Relaxed structures: TaPd2

In TaPd2, every Pd atom was replaced by Co, Rh, Ag or Au. Each began in the structure of TaPd2, and the atoms and the lattice relaxed within its symmetry.

TaPd2 (Immm), relaxed in r2SCAN (our DFT code):
{"group": "Immm", "cell": {"a": 2.876, "b": 3.839, "c": 8.443}, "sites": [["Pd", "4i", 0, 0, 0.3349], ["Ta", "2a", 0, 0, 0]]}

TaPd2 (Immm), relaxed in vdW-DF3-opt1 (Quantum ESPRESSO):
{"group": "Immm", "cell": {"a": 2.855, "b": 3.861, "c": 8.404}, "sites": [["Pd", "4i", 0, 0, 0.3347], ["Ta", "2a", 0, 0, 0]]}

TaPd2 (Immm), relaxed in HSE06 (our DFT code):
{"group": "Immm", "cell": {"a": 2.93, "b": 3.76, "c": 8.449}, "sites": [["Pd", "4i", 0, 0, 0.3357], ["Ta", "2a", 0, 0, 0]]}

TaCo2 (I4/mmm), spin-polarized, relaxed in r2SCAN (our DFT code):
{"group": "I4/mmm", "cell": {"a": 3.056, "c": 8.534}, "sites": [["Co", "4e", 0, 0, 0.3268], ["Ta", "2a", 0, 0, 0]]}

TaCo2 (I4/mmm), spin-polarized, relaxed in PBEsol (our DFT code):
{"group": "I4/mmm", "cell": {"a": 3.081, "c": 8.042}, "sites": [["Co", "4e", 0, 0, 0.3346], ["Ta", "2a", 0, 0, 0]]}

TaCo2 (I4/mmm), spin-polarized, relaxed in HSE06 (our DFT code):
{"group": "I4/mmm", "cell": {"a": 3.063, "c": 8.768}, "sites": [["Co", "4e", 0, 0, 0.3255], ["Ta", "2a", 0, 0, 0]]}

TaRh2 (Immm), relaxed in HSE06 (our DFT code):
{"group": "Immm", "cell": {"a": 2.921, "b": 3.552, "c": 8.715}, "sites": [["Rh", "4i", 0, 0, 0.3419], ["Ta", "2a", 0, 0, 0]]}

TaAg2 (Immm), relaxed in r2SCAN (our DFT code):
{"group": "Immm", "cell": {"a": 2.76, "b": 4.378, "c": 8.473}, "sites": [["Ag", "4i", 0, 0, 0.3331], ["Ta", "2a", 0, 0, 0]]}

TaAg2 (Immm), relaxed in PBEsol (our DFT code):
{"group": "Immm", "cell": {"a": 2.755, "b": 4.317, "c": 8.41}, "sites": [["Ag", "4i", 0, 0, 0.3333], ["Ta", "2a", 0, 0, 0]]}

TaAg2 (Immm), relaxed in HSE06 (our DFT code):
{"group": "Immm", "cell": {"a": 2.758, "b": 4.401, "c": 8.48}, "sites": [["Ag", "4i", 0, 0, 0.3329], ["Ta", "2a", 0, 0, 0]]}

TaAu2 (Immm), relaxed in vdW-DF3-opt1 (Quantum ESPRESSO):
{"group": "Immm", "cell": {"a": 2.931, "b": 4.125, "c": 8.438}, "sites": [["Au", "4i", 0, 0, 0.3347], ["Ta", "2a", 0, 0, 0]]}

TaAu2 (Immm), relaxed in HSE06 (our DFT code):
{"group": "Immm", "cell": {"a": 2.928, "b": 4.161, "c": 8.413}, "sites": [["Au", "4i", 0, 0, 0.3341], ["Ta", "2a", 0, 0, 0]]}

TaAu2 (Immm), relaxed in optB88-vdW (CP2K):
{"group": "Immm", "cell": {"a": 2.959, "b": 4.163, "c": 8.508}, "sites": [["Au", "4i", 0, 0, 0.3349], ["Ta", "2a", 0, 0, 0]]}

TaRh2 (Immm), held on the lattice of TaPd2, relaxed in r2SCAN (our DFT code):
{"group": "Immm", "cell": {"a": 2.876, "b": 3.839, "c": 8.443}, "sites": [["Rh", "4i", 0, 0, 0.3354], ["Ta", "2a", 0, 0, 0]]}

TaRh2 (Immm), held on the lattice of TaPd2, relaxed in PBEsol (our DFT code):
{"group": "Immm", "cell": {"a": 2.846, "b": 3.842, "c": 8.377}, "sites": [["Rh", "4i", 0, 0, 0.3343], ["Ta", "2a", 0, 0, 0]]}

TaRh2 (Immm), held on the lattice of TaPd2, relaxed in HSE06 (our DFT code):
{"group": "Immm", "cell": {"a": 2.93, "b": 3.76, "c": 8.449}, "sites": [["Rh", "4i", 0, 0, 0.338], ["Ta", "2a", 0, 0, 0]]}
